Relaxed structures: LaYFe2O6

In LaYFe2O6, every Fe atom was replaced by Sc, Ti, V or Ga. Each began in the structure of LaYFe2O6, and the atoms and the lattice relaxed within its symmetry.

LaYGa2O6 (P4/mmm), unstable to distortion according to a learned potential, relaxed in PBE (VASP):
{"group": "P4/mmm", "cell": {"a": 5.486, "c": 3.871}, "sites": [["Ga", "2f", 0, 0.5, 0], ["La", "1b", 0, 0, 0.5], ["O", "2e", 0, 0.5, 0.5], ["O", "4j", 0.2551, 0.2551, 0], ["Y", "1d", 0.5, 0.5, 0.5]]}

LaYSc2O6 (P4/mmm), held on the lattice of LaYFe2O6, relaxed in PBE (VASP):
{"group": "P4/mmm", "cell": {"a": 5.412, "c": 3.814}, "sites": [["La", "1b", 0, 0, 0.5], ["O", "2e", 0, 0.5, 0.5], ["O", "4j", 0.2551, 0.2551, 0], ["Sc", "2f", 0, 0.5, 0], ["Y", "1d", 0.5, 0.5, 0.5]]}
